Relaxed structures: Sr2Au3CuGa4

One point defect at a time was put into Sr2Au3CuGa4: Au vacancy (4-fold site); Cu interstitial; N interstitial. The perfect cell has 30 atoms. Its lattice was held, and the atoms relaxed.

Sr2Au3CuGa4 (C222), relaxed in r2SCAN:
{"group": "C222", "cell": {"a": 6.299, "b": 6.3, "c": 10.479}, "sites": [["Au", "2b", 0, 0.5, 0], ["Au", "4k", 0.25, 0.25, 0.6341], ["Cu", "2a", 0, 0, 0], ["Ga", "2c", 0, 0.5, 0.5], ["Ga", "2d", 0, 0, 0.5], ["Ga", "4k", 0.25, 0.25, 0.8817], ["Sr", "4k", 0.25, 0.25, 0.247]]}

Sr2Au3CuGa4 (C222), relaxed in PBEsol:
{"group": "C222", "cell": {"a": 6.245, "b": 6.251, "c": 10.422}, "sites": [["Au", "2b", 0, 0.5, 0], ["Au", "4k", 0.25, 0.25, 0.6348], ["Cu", "2a", 0, 0, 0], ["Ga", "2c", 0, 0.5, 0.5], ["Ga", "2d", 0, 0, 0.5], ["Ga", "4k", 0.25, 0.25, 0.8807], ["Sr", "4k", 0.25, 0.25, 0.2468]]}

A neutral Au vacancy (4-fold site) in Sr2Au3CuGa4 (C222), 30-atom cell, relaxed in r2SCAN:
{"group": "C222", "cell": {"a": 6.3, "b": 18.896, "c": 10.479}, "sites": [["Au", "4g", 0, 0.327, 0], ["Au", "4k", 0.25, 0.25, 0.382], ["Au", "8l", 0.2472, 0.0791, 0.6513], ["Cu", "2b", 0, 0.5, 0], ["Cu", "4g", 0, 0.1746, 0], ["Ga", "2c", 0, 0.5, 0.5], ["Ga", "2d", 0, 0, 0.5], ["Ga", "4h", 0, 0.1579, 0.5], ["Ga", "4h", 0, 0.3426, 0.5], ["Ga", "4k", 0.25, 0.25, 0.132], ["Ga", "8l", 0.2282, 0.08, 0.9081], ["Sr", "4k", 0.25, 0.25, 0.7431], ["Sr", "8l", 0.2475, 0.4171, 0.2382]]}

A neutral Au vacancy (4-fold site) in Sr2Au3CuGa4 (C222), 30-atom cell, relaxed in PBEsol:
{"group": "C222", "cell": {"a": 6.251, "b": 18.736, "c": 10.422}, "sites": [["Au", "4g", 0, 0.3287, 0], ["Au", "4k", 0.25, 0.25, 0.3811], ["Au", "8l", 0.2464, 0.079, 0.6531], ["Cu", "2b", 0, 0.5, 0], ["Cu", "4g", 0, 0.1758, 0], ["Ga", "2c", 0, 0.5, 0.5], ["Ga", "2d", 0, 0, 0.5], ["Ga", "4h", 0, 0.1579, 0.5], ["Ga", "4h", 0, 0.3426, 0.5], ["Ga", "4k", 0.25, 0.25, 0.1327], ["Ga", "8l", 0.2216, 0.0785, 0.9089], ["Sr", "4k", 0.25, 0.25, 0.7439], ["Sr", "8l", 0.2454, 0.4167, 0.2387]]}

A neutral Cu interstitial in Sr2Au3CuGa4 (C222), 30-atom cell, relaxed in r2SCAN:
31
Lattice="4.4548 -4.4548 0 -4.4533 -8.9081 0 0 0 -10.4794" pbc="T T T"
Au -2.236 -6.683 -10.462
Cu -0.058 -8.863 -10.419
Ga 2.17 -4.457 -9.429
Ga 2.05 -8.955 -9.125
Ga -2.183 -8.879 -9.142
Sr -0.026 -2.207 -7.967
Sr -0.029 -6.249 -7.874
Sr -0.025 -11.528 -7.824
Cu -0.058 -8.888 -7.848
Au 2.192 -4.444 -6.731
Au -2.313 -8.985 -6.517
Au 2.242 -8.799 -6.524
Ga -0.032 -8.861 -5.242
Ga -2.227 -6.658 -5.214
Ga 2.292 -6.567 -5.179
Ga 4.371 -4.562 -5.169
Ga 0.019 -4.307 -5.177
Ga 2.115 -2.311 -5.181
Au -0.057 -11.149 -3.923
Au 0.032 -6.599 -3.874
Au -0.015 -2.204 -3.615
Sr -2.215 -8.863 -2.614
Sr 2.189 -8.885 -2.625
Sr 2.212 -4.429 -2.47
Ga 0.068 -11.01 -1.333
Ga -0.041 -6.679 -1.265
Ga 0.038 -2.147 -1.066
Au -2.075 -11.055 -0.001
Cu -4.344 -8.735 -0.009
Au 2.176 -6.807 -0.01
Cu -0.261 -4.451 -0.008

A neutral Cu interstitial in Sr2Au3CuGa4 (C222), 30-atom cell, relaxed in PBEsol:
31
Lattice="4.4203 -4.4203 0 -4.4139 -8.8343 0 0 0 -10.422" pbc="T T T"
Au -2.019 -10.977 -10.419
Cu -0.06 -8.784 -10.372
Au -2.21 -6.635 -10.407
Ga 2.143 -4.43 -9.364
Ga 2.039 -8.892 -9.07
Ga -2.186 -8.816 -9.093
Sr -0.027 -2.192 -7.927
Sr -0.019 -11.439 -7.771
Cu -0.063 -8.817 -7.814
Sr -0.03 -6.197 -7.83
Au 2.174 -4.413 -6.704
Au -2.296 -8.919 -6.491
Au 2.225 -8.726 -6.498
Ga -0.031 -8.787 -5.207
Ga -2.204 -6.605 -5.195
Ga 2.279 -6.516 -5.146
Ga 4.334 -4.53 -5.137
Ga 0.021 -4.272 -5.147
Ga 2.095 -2.296 -5.15
Au -0.05 -11.059 -3.904
Au 0.033 -6.544 -3.847
Au -0.012 -2.187 -3.573
Sr -2.196 -8.791 -2.6
Sr 2.183 -8.808 -2.613
Sr 2.198 -4.394 -2.449
Ga 0.089 -10.901 -1.356
Ga -0.036 -6.621 -1.275
Ga 0.054 -2.114 -1.039
Cu 0.092 -13.05 -0.007
Au 2.159 -6.761 -0.009
Cu -0.255 -4.418 -0.005

A neutral N interstitial in Sr2Au3CuGa4 (C222), 30-atom cell, relaxed in r2SCAN:
31
Lattice="4.4548 -4.4548 0 -4.4533 -8.9081 0 0 0 -10.4794" pbc="T T T"
Au 2.227 -2.227 -10.47
Cu -0.111 -9.283 -10.386
Au -2.442 -6.779 -10.397
Au 2.443 -6.584 -10.397
Cu 0.113 -4.08 -10.386
Cu 0 0 -10.174
Ga -2.227 -4.454 -9.341
Ga -2.236 -8.973 -9.03
Ga 2.238 -4.39 -9.03
Sr 0.001 -6.681 -8.009
Sr 0.016 -11.146 -7.731
Sr -0.015 -2.217 -7.731
Au -2.227 -4.454 -6.779
Au -2.123 -8.842 -6.472
Au 2.124 -4.521 -6.472
Ga 0 0 -5.256
Ga 0.128 -8.691 -5.185
Ga 2.049 -6.788 -5.179
Ga -2.048 -6.575 -5.179
Ga -0.126 -4.672 -5.185
Ga 2.227 -2.227 -5.195
Au 0.092 -11.016 -4.046
Au -0.09 -2.347 -4.046
Au 0.001 -6.681 -3.438
Sr -2.165 -8.907 -2.623
Sr 2.166 -4.455 -2.623
Sr -2.227 -4.454 -2.391
N 0 0 -1.637
Ga -0.074 -11.389 -1.48
Ga 0.075 -1.974 -1.48
Ga 0.001 -6.681 -0.879

A neutral N interstitial in Sr2Au3CuGa4 (C222), 30-atom cell, relaxed in PBEsol:
31
Lattice="4.4203 -4.4203 0 -4.4139 -8.8343 0 0 0 -10.422" pbc="T T T"
Au 2.21 -2.21 -10.406
Cu -0.11 -9.18 -10.342
Au -2.425 -6.729 -10.339
Au 2.431 -6.525 -10.339
Cu 0.117 -4.075 -10.342
Cu 0 0 -10.143
Ga -2.207 -4.417 -9.286
Ga -2.218 -8.901 -8.977
Ga 2.224 -4.353 -8.977
Sr 0.003 -6.627 -7.96
Sr 0.02 -11.053 -7.691
Sr -0.013 -2.201 -7.691
Au -2.207 -4.417 -6.74
Au -2.108 -8.773 -6.446
Au 2.114 -4.482 -6.446
Ga 0.124 -8.627 -5.158
Ga -0.118 -4.628 -5.158
Ga 2.21 -2.21 -5.163
Ga 0 0 -5.222
Ga 2.04 -6.729 -5.149
Ga -2.034 -6.525 -5.149
Au 0.093 -10.928 -4.006
Au -0.087 -2.327 -4.006
Au 0.003 -6.627 -3.419
Sr -2.147 -8.831 -2.608
Sr 2.154 -4.424 -2.608
Sr -2.207 -4.417 -2.375
N 0 0 -1.653
Ga -0.075 -11.27 -1.466
Ga 0.081 -1.984 -1.466
Ga 0.003 -6.627 -0.869
